Relaxed structures: Hf2SnS5Se

In Hf2SnS5Se, one Se atom in 4 was replaced by P, Br or Te. All runs used one cell of 36 atoms, in which the atoms and the lattice relaxed.

P substituting for Se in Hf2SnS5Se (P3m1), 1 in 4, spin-polarized, relaxed in r2SCAN+D3(BJ) (VASP):
{"group": "P3m1", "cell": {"a": 7.288, "c": 17.744}, "sites": [["Hf", "1b", "1/3", "2/3", 0.3338], ["Hf", "1b", "1/3", "2/3", 0.6606], ["Hf", "3d", 0.3278, 0.1639, 0.6613], ["Hf", "3d", 0.3333, 0.1667, 0.3337], ["P", "1a", 0, 0, 0.7468], ["S", "1a", 0, 0, 0.0845], ["S", "1a", 0, 0, 0.4139], ["S", "1c", "2/3", "1/3", 0.2536], ["S", "1c", "2/3", "1/3", 0.583], ["S", "1c", "2/3", "1/3", 0.9193], ["S", "3d", 0.0006, 0.5003, 0.0842], ["S", "3d", 0.1661, 0.3321, 0.9188], ["S", "3d", 0.1667, 0.3334, 0.2536], ["S", "3d", 0.1678, 0.3356, 0.5813], ["S", "3d", 0.5001, 0.0001, 0.4139], ["Se", "3d", 0.0011, 0.5005, 0.7526], ["Sn", "1b", "1/3", "2/3", 0.001], ["Sn", "3d", 0.3332, 0.1666, 0.0018]]}

P substituting for Se in Hf2SnS5Se (P3m1), 1 in 4, spin-polarized, relaxed in rev-vdW-DF2 (VASP):
{"group": "P3m1", "cell": {"a": 7.296, "c": 17.591}, "sites": [["Hf", "1b", "1/3", "2/3", 0.3339], ["Hf", "1b", "1/3", "2/3", 0.6604], ["Hf", "3d", 0.3274, 0.1637, 0.6616], ["Hf", "3d", 0.3333, 0.1667, 0.3338], ["P", "1a", 0, 0, 0.7494], ["S", "1a", 0, 0, 0.0865], ["S", "1a", 0, 0, 0.4155], ["S", "1c", "2/3", "1/3", 0.252], ["S", "1c", "2/3", "1/3", 0.582], ["S", "1c", "2/3", "1/3", 0.9165], ["S", "3d", 0.0008, 0.5004, 0.0861], ["S", "3d", 0.1658, 0.3316, 0.9157], ["S", "3d", 0.1667, 0.3334, 0.2521], ["S", "3d", 0.1678, 0.3357, 0.5799], ["S", "3d", 0.5001, 0.0002, 0.4156], ["Se", "3d", 0.0012, 0.5006, 0.7549], ["Sn", "1b", "1/3", "2/3", 0.0002], ["Sn", "3d", 0.3332, 0.1666, 0.0014]]}

Br substituting for Se in Hf2SnS5Se (P3m1), 1 in 4, spin-polarized, relaxed in r2SCAN+D3(BJ) (VASP):
{"group": "P3m1", "cell": {"a": 7.291, "c": 17.882}, "sites": [["Br", "1a", 0, 0, 0.7534], ["Hf", "1b", "1/3", "2/3", 0.3333], ["Hf", "1b", "1/3", "2/3", 0.6594], ["Hf", "3d", 0.3332, 0.1666, 0.3332], ["Hf", "3d", 0.3428, 0.1714, 0.6575], ["S", "1a", 0, 0, 0.0856], ["S", "1a", 0, 0, 0.413], ["S", "1c", "2/3", "1/3", 0.2537], ["S", "1c", "2/3", "1/3", 0.5773], ["S", "1c", "2/3", "1/3", 0.9215], ["S", "3d", 0, 0.5, 0.4129], ["S", "3d", 0.1649, 0.3298, 0.5815], ["S", "3d", 0.1663, 0.3327, 0.9214], ["S", "3d", 0.1668, 0.3335, 0.2539], ["S", "3d", 0.5002, 0.0003, 0.0857], ["Se", "3d", 0.501, 0.0021, 0.7497], ["Sn", "1b", "1/3", "2/3", 0.0038], ["Sn", "3d", 0.3335, 0.1667, 0.0038]]}

Br substituting for Se in Hf2SnS5Se (P3m1), 1 in 4, spin-polarized, relaxed in rev-vdW-DF2 (VASP):
{"group": "P3m1", "cell": {"a": 7.3, "c": 17.769}, "sites": [["Br", "1a", 0, 0, 0.7546], ["Hf", "1b", "1/3", "2/3", 0.3335], ["Hf", "1b", "1/3", "2/3", 0.6591], ["Hf", "3d", 0.3332, 0.1666, 0.3334], ["Hf", "3d", 0.3427, 0.1714, 0.6573], ["S", "1a", 0, 0, 0.0877], ["S", "1a", 0, 0, 0.4146], ["S", "1c", "2/3", "1/3", 0.2525], ["S", "1c", "2/3", "1/3", 0.5758], ["S", "1c", "2/3", "1/3", 0.9191], ["S", "3d", 0, 0.5, 0.4145], ["S", "3d", 0.1649, 0.3298, 0.58], ["S", "3d", 0.1664, 0.3328, 0.9191], ["S", "3d", 0.1668, 0.3336, 0.2527], ["S", "3d", 0.5002, 0.0005, 0.0878], ["Se", "3d", 0.501, 0.002, 0.7514], ["Sn", "1b", "1/3", "2/3", 0.0038], ["Sn", "3d", 0.3335, 0.1667, 0.0037]]}

Te substituting for Se in Hf2SnS5Se (P3m1), 1 in 4, relaxed in r2SCAN+D3(BJ) (VASP):
{"group": "P3m1", "cell": {"a": 7.325, "c": 17.973}, "sites": [["Hf", "1b", "1/3", "2/3", 0.333], ["Hf", "1b", "1/3", "2/3", 0.6565], ["Hf", "3d", 0.3333, 0.1667, 0.3331], ["Hf", "3d", 0.3366, 0.1683, 0.6555], ["S", "1a", 0, 0, 0.0862], ["S", "1a", 0, 0, 0.4117], ["S", "1c", "2/3", "1/3", 0.2545], ["S", "1c", "2/3", "1/3", 0.5782], ["S", "1c", "2/3", "1/3", 0.9234], ["S", "3d", 0.0001, 0.5001, 0.4117], ["S", "3d", 0.166, 0.3319, 0.5793], ["S", "3d", 0.1667, 0.3333, 0.2544], ["S", "3d", 0.168, 0.3361, 0.9244], ["S", "3d", 0.5009, 0.0019, 0.087], ["Se", "3d", 0.0007, 0.5003, 0.7457], ["Sn", "1b", "1/3", "2/3", 0.007], ["Sn", "3d", 0.3336, 0.1668, 0.005], ["Te", "1a", 0, 0, 0.7613]]}

Te substituting for Se in Hf2SnS5Se (P3m1), 1 in 4, relaxed in rev-vdW-DF2 (VASP):
{"group": "P3m1", "cell": {"a": 7.332, "c": 17.834}, "sites": [["Hf", "1b", "1/3", "2/3", 0.3332], ["Hf", "1b", "1/3", "2/3", 0.6565], ["Hf", "3d", 0.3333, 0.1667, 0.3332], ["Hf", "3d", 0.3366, 0.1683, 0.6556], ["S", "1a", 0, 0, 0.0878], ["S", "1a", 0, 0, 0.4133], ["S", "1c", "2/3", "1/3", 0.2532], ["S", "1c", "2/3", "1/3", 0.577], ["S", "1c", "2/3", "1/3", 0.9204], ["S", "3d", 0.0002, 0.5001, 0.4134], ["S", "3d", 0.1658, 0.3317, 0.578], ["S", "3d", 0.1667, 0.3333, 0.253], ["S", "3d", 0.1685, 0.337, 0.9216], ["S", "3d", 0.5014, 0.0027, 0.0889], ["Se", "3d", 0.001, 0.5005, 0.7479], ["Sn", "1b", "1/3", "2/3", 0.0071], ["Sn", "3d", 0.3337, 0.1668, 0.0044], ["Te", "1a", 0, 0, 0.7634]]}
